Relaxed structures: Sn2Si4C5Ge

One point defect at a time was put into Sn2Si4C5Ge: C-on-Sn antisite (4-fold site); Li interstitial. The perfect cell has 24 atoms. Its lattice was held, and the atoms relaxed.

A neutral C-on-Sn antisite (4-fold site) in Sn2Si4C5Ge (Pm), 24-atom cell, relaxed in r2SCAN (VASP):
24
Lattice="4.5986 3.1826 -0.0485 -4.5986 3.1826 0.0485 -0.1032 3.1826 10.8536" pbc="T T T"
C -0.854 1.591 1.245
Sn 1.072 3.202 2.145
C 2.769 4.774 2.142
Sn -3.527 3.164 2.194
C -2.122 4.774 2.308
Si -1.202 4.774 3.921
Si 3.477 4.774 3.93
C -0.108 3.206 4.009
C -0.108 6.342 4.009
Si 1.101 3.184 5.444
C -2.388 4.774 5.444
C 2.228 4.774 5.396
Si 1.101 6.364 5.444
C -0.109 3.189 6.981
Si -1.233 4.774 7.019
Si 3.404 4.774 6.963
C -0.109 6.359 6.981
C -2.459 4.774 8.429
C 2.159 4.774 8.396
Si -3.419 6.352 8.41
Si 1.18 6.379 8.362
Ge -0.129 3.479 10.567
Ge -0.129 6.069 10.567
Sn -1.936 7.957 10.792

A neutral C-on-Sn antisite (4-fold site) in Sn2Si4C5Ge (Pm), 24-atom cell, relaxed in PBEsol (VASP):
24
Lattice="4.5919 3.1778 -0.0508 -4.5919 3.1778 0.0508 -0.1086 3.1778 10.8408" pbc="T T T"
C -0.866 1.589 1.21
Sn 1.061 3.201 2.141
C 2.763 4.767 2.123
Sn -3.531 3.154 2.192
C -2.124 4.767 2.305
Si -1.201 4.767 3.921
Si 3.466 4.767 3.918
C -0.108 3.2 4.003
C -0.108 6.333 4.003
Si 1.103 3.178 5.441
C -2.382 4.767 5.447
C 2.224 4.767 5.389
Si 1.103 6.355 5.441
C -0.105 3.183 6.975
Si -1.223 4.767 7.015
Si 3.401 4.767 6.953
C -0.105 6.351 6.975
C -2.434 4.767 8.448
C 2.163 4.767 8.391
Si -3.407 6.343 8.408
Si 1.185 6.368 8.357
Ge -0.158 3.47 10.542
Ge -0.158 6.064 10.542
Sn -1.973 7.945 10.793

A neutral Li interstitial in Sn2Si4C5Ge (Pm), 24-atom cell, relaxed in r2SCAN (VASP):
25
Lattice="4.5986 3.1826 -0.0485 -4.5986 3.1826 0.0485 -0.1032 3.1826 10.8536" pbc="T T T"
Sn -1.857 1.519 0.096
Sn -1.656 4.731 0.163
Sn 1.026 3.106 2.307
C 2.419 4.701 2.303
Sn 1.049 6.308 2.341
C -2.147 4.715 2.361
Si 3.331 4.707 3.892
Si -1.254 4.711 3.953
C -0.216 3.113 4.07
C -0.214 6.305 4.068
C -2.453 4.706 5.447
C 2.142 4.709 5.39
Si 1.034 3.116 5.456
Si 1.034 6.3 5.453
Si -1.263 4.722 6.943
Si 3.338 4.693 6.883
C -0.131 3.117 7
C -0.172 6.298 6.952
C 2.168 4.743 8.325
Si 1.065 6.29 8.347
C -2.444 4.673 8.392
Si -3.351 6.308 8.397
Li 3.434 6.28 8.812
Ge 0.255 6.193 10.617
Ge -4.158 6.468 10.71

A neutral Li interstitial in Sn2Si4C5Ge (Pm), 24-atom cell, relaxed in PBEsol (VASP):
25
Lattice="4.5919 3.1778 -0.0508 -4.5919 3.1778 0.0508 -0.1086 3.1778 10.8408" pbc="T T T"
Sn -1.879 1.516 0.091
Sn -1.652 4.724 0.158
Sn 1.013 3.101 2.305
C 2.409 4.694 2.291
Sn 1.038 6.299 2.339
C -2.148 4.709 2.35
Si -1.255 4.703 3.949
Si 3.322 4.699 3.886
C -0.219 3.107 4.068
C -0.218 6.296 4.065
C -2.453 4.698 5.443
C 2.136 4.702 5.385
Si 1.035 6.29 5.449
Si 1.035 3.111 5.454
Si -1.258 4.714 6.933
Si 3.337 4.687 6.872
C -0.172 6.287 6.943
C -0.13 3.113 6.992
C 2.172 4.737 8.327
Si 1.063 6.279 8.341
C -2.437 4.664 8.392
Si -3.343 6.298 8.39
Li 3.435 6.276 8.789
Ge 0.246 6.169 10.602
Ge -4.17 6.476 10.698
